Relaxed structures: LiNbO2

In LiNbO2, one O atom in 16 was replaced by N, F or P. All runs used one cell of 32 atoms, in which the atoms and the lattice relaxed.

N substituting for O in LiNbO2 (P63/mmc), 1 in 16, relaxed in r2SCAN:
{"group": "P3m1", "cell": {"a": 5.837, "c": 10.404}, "sites": [["Li", "1b", "1/3", "2/3", 0.0004], ["Li", "1b", "1/3", "2/3", 0.4976], ["Li", "3d", 0.3289, 0.1645, 0.0033], ["Li", "3d", 0.3349, 0.1674, 0.4989], ["N", "1a", 0, 0, 0.1313], ["Nb", "1a", 0, 0, 0.7495], ["Nb", "1c", "2/3", "1/3", 0.2497], ["Nb", "3d", 0.1642, 0.3284, 0.2489], ["Nb", "3d", 0.5, 0, 0.7495], ["O", "1a", 0, 0, 0.3774], ["O", "1c", "2/3", "1/3", 0.6231], ["O", "1c", "2/3", "1/3", 0.8754], ["O", "3d", 0.0005, 0.5002, 0.1242], ["O", "3d", 0.1667, 0.3334, 0.6232], ["O", "3d", 0.1669, 0.3339, 0.8753], ["O", "3d", 0.501, 0.002, 0.3753]]}

N substituting for O in LiNbO2 (P63/mmc), 1 in 16, relaxed in LDA:
{"group": "P3m1", "cell": {"a": 5.772, "c": 10.19}, "sites": [["Li", "1b", "1/3", "2/3", 0.0003], ["Li", "1b", "1/3", "2/3", 0.4978], ["Li", "3d", 0.3278, 0.1639, 0.0034], ["Li", "3d", 0.3347, 0.1673, 0.4991], ["N", "1a", 0, 0, 0.1296], ["Nb", "1a", 0, 0, 0.7495], ["Nb", "1c", "2/3", "1/3", 0.2496], ["Nb", "3d", 0.1647, 0.3293, 0.2491], ["Nb", "3d", 0.5, 0, 0.7495], ["O", "1a", 0, 0, 0.3782], ["O", "1c", "2/3", "1/3", 0.6221], ["O", "1c", "2/3", "1/3", 0.8762], ["O", "3d", 0.0001, 0.5001, 0.1235], ["O", "3d", 0.1667, 0.3334, 0.6222], ["O", "3d", 0.167, 0.334, 0.8761], ["O", "3d", 0.5012, 0.0024, 0.3761]]}

N substituting for O in LiNbO2 (P63/mmc), 1 in 16, relaxed in r2SCAN+D3(BJ)-ATM:
{"group": "P3m1", "cell": {"a": 5.823, "c": 10.346}, "sites": [["Li", "1b", "1/3", "2/3", 0.0004], ["Li", "1b", "1/3", "2/3", 0.4976], ["Li", "3d", 0.3292, 0.1646, 0.0032], ["Li", "3d", 0.3349, 0.1675, 0.499], ["N", "1a", 0, 0, 0.1307], ["Nb", "1a", 0, 0, 0.7495], ["Nb", "1c", "2/3", "1/3", 0.2496], ["Nb", "3d", 0.1642, 0.3285, 0.2489], ["Nb", "3d", 0.5, 0, 0.7495], ["O", "1a", 0, 0, 0.3781], ["O", "1c", "2/3", "1/3", 0.6225], ["O", "1c", "2/3", "1/3", 0.8761], ["O", "3d", 0.0005, 0.5003, 0.1235], ["O", "3d", 0.1667, 0.3334, 0.6225], ["O", "3d", 0.1669, 0.3339, 0.8759], ["O", "3d", 0.501, 0.002, 0.3759]]}

F substituting for O in LiNbO2 (P63/mmc), 1 in 16, spin-polarized, relaxed in r2SCAN:
{"group": "P3m1", "cell": {"a": 5.795, "c": 10.575}, "sites": [["F", "1a", 0, 0, 0.0803], ["Li", "1b", "1/3", "2/3", 0.0031], ["Li", "1b", "1/3", "2/3", 0.5014], ["Li", "3d", 0.3309, 0.1655, 0.5018], ["Li", "3d", 0.3435, 0.1718, 0.9941], ["Nb", "1a", 0, 0, 0.75], ["Nb", "1c", "2/3", "1/3", 0.2534], ["Nb", "3d", 0.0006, 0.5003, 0.7495], ["Nb", "3d", 0.1647, 0.3295, 0.2553], ["O", "1a", 0, 0, 0.3864], ["O", "1c", "2/3", "1/3", 0.6248], ["O", "1c", "2/3", "1/3", 0.8766], ["O", "3d", 0.0005, 0.5003, 0.1281], ["O", "3d", 0.1668, 0.3337, 0.6245], ["O", "3d", 0.1678, 0.3356, 0.8748], ["O", "3d", 0.5, 0.0001, 0.3798]]}

F substituting for O in LiNbO2 (P63/mmc), 1 in 16, spin-polarized, relaxed in LDA:
{"group": "P3m1", "cell": {"a": 5.729, "c": 10.353}, "sites": [["F", "1a", 0, 0, 0.0806], ["Li", "1b", "1/3", "2/3", 0.0029], ["Li", "1b", "1/3", "2/3", 0.5013], ["Li", "3d", 0.331, 0.1655, 0.5017], ["Li", "3d", 0.345, 0.1725, 0.9947], ["Nb", "1a", 0, 0, 0.75], ["Nb", "1c", "2/3", "1/3", 0.2536], ["Nb", "3d", 0.0006, 0.5003, 0.7495], ["Nb", "3d", 0.1653, 0.3306, 0.2552], ["O", "1a", 0, 0, 0.3858], ["O", "1c", "2/3", "1/3", 0.6237], ["O", "1c", "2/3", "1/3", 0.8774], ["O", "3d", 0.0002, 0.5001, 0.127], ["O", "3d", 0.0007, 0.5004, 0.3809], ["O", "3d", 0.1667, 0.3334, 0.6234], ["O", "3d", 0.1677, 0.3355, 0.8759]]}

F substituting for O in LiNbO2 (P63/mmc), 1 in 16, spin-polarized, relaxed in r2SCAN+D3(BJ)-ATM:
{"group": "P3m1", "cell": {"a": 5.781, "c": 10.515}, "sites": [["F", "1a", 0, 0, 0.0805], ["Li", "1b", "1/3", "2/3", 0.0029], ["Li", "1b", "1/3", "2/3", 0.5013], ["Li", "3d", 0.3311, 0.1655, 0.5018], ["Li", "3d", 0.3443, 0.1721, 0.9944], ["Nb", "1a", 0, 0, 0.75], ["Nb", "1c", "2/3", "1/3", 0.2533], ["Nb", "3d", 0.0006, 0.5003, 0.7496], ["Nb", "3d", 0.1647, 0.3294, 0.2551], ["O", "1a", 0, 0, 0.387], ["O", "1c", "2/3", "1/3", 0.6241], ["O", "1c", "2/3", "1/3", 0.8772], ["O", "3d", 0, 0.5, 0.3803], ["O", "3d", 0.0004, 0.5002, 0.1272], ["O", "3d", 0.1668, 0.3337, 0.6239], ["O", "3d", 0.1678, 0.3356, 0.8755]]}

P substituting for O in LiNbO2 (P63/mmc), 1 in 16, relaxed in r2SCAN:
{"group": "P3m1", "cell": {"a": 5.91, "c": 10.646}, "sites": [["Li", "1b", "1/3", "2/3", 0.0116], ["Li", "1b", "1/3", "2/3", 0.5001], ["Li", "3d", 0.3341, 0.167, 0.4991], ["Li", "3d", 0.3689, 0.1845, 0.9883], ["Nb", "1a", 0, 0, 0.7464], ["Nb", "1c", "2/3", "1/3", 0.2566], ["Nb", "3d", 0.0021, 0.5011, 0.7449], ["Nb", "3d", 0.1692, 0.3383, 0.2598], ["O", "1a", 0, 0, 0.3816], ["O", "1c", "2/3", "1/3", 0.6245], ["O", "1c", "2/3", "1/3", 0.8717], ["O", "3d", 0.0008, 0.5004, 0.1376], ["O", "3d", 0.1666, 0.3332, 0.6226], ["O", "3d", 0.1696, 0.3391, 0.8665], ["O", "3d", 0.5046, 0.0093, 0.3814], ["P", "1a", 0, 0, 0.1068]]}

P substituting for O in LiNbO2 (P63/mmc), 1 in 16, relaxed in LDA:
{"group": "P3m1", "cell": {"a": 5.842, "c": 10.404}, "sites": [["Li", "1b", "1/3", "2/3", 0.0086], ["Li", "1b", "1/3", "2/3", 0.4998], ["Li", "3d", 0.3339, 0.167, 0.4996], ["Li", "3d", 0.3756, 0.1878, 0.9913], ["Nb", "1a", 0, 0, 0.7471], ["Nb", "1c", "2/3", "1/3", 0.2565], ["Nb", "3d", 0.0019, 0.501, 0.7451], ["Nb", "3d", 0.1691, 0.3382, 0.2593], ["O", "1a", 0, 0, 0.3815], ["O", "1c", "2/3", "1/3", 0.6233], ["O", "1c", "2/3", "1/3", 0.8722], ["O", "3d", 0.1663, 0.3326, 0.6218], ["O", "3d", 0.1697, 0.3394, 0.868], ["O", "3d", 0.5, 0, 0.1356], ["O", "3d", 0.5045, 0.0091, 0.382], ["P", "1a", 0, 0, 0.1031]]}

P substituting for O in LiNbO2 (P63/mmc), 1 in 16, relaxed in r2SCAN+D3(BJ)-ATM:
{"group": "P3m1", "cell": {"a": 5.896, "c": 10.568}, "sites": [["Li", "1b", "1/3", "2/3", 0.0093], ["Li", "1b", "1/3", "2/3", 0.4999], ["Li", "3d", 0.3339, 0.167, 0.4994], ["Li", "3d", 0.3721, 0.1861, 0.9903], ["Nb", "1a", 0, 0, 0.7469], ["Nb", "1c", "2/3", "1/3", 0.2564], ["Nb", "3d", 0.0021, 0.501, 0.7451], ["Nb", "3d", 0.1691, 0.3382, 0.2592], ["O", "1a", 0, 0, 0.3819], ["O", "1c", "2/3", "1/3", 0.6238], ["O", "1c", "2/3", "1/3", 0.8724], ["O", "3d", 0.0002, 0.5001, 0.136], ["O", "3d", 0.1665, 0.333, 0.622], ["O", "3d", 0.1698, 0.3396, 0.8675], ["O", "3d", 0.5045, 0.0091, 0.3818], ["P", "1a", 0, 0, 0.1056]]}
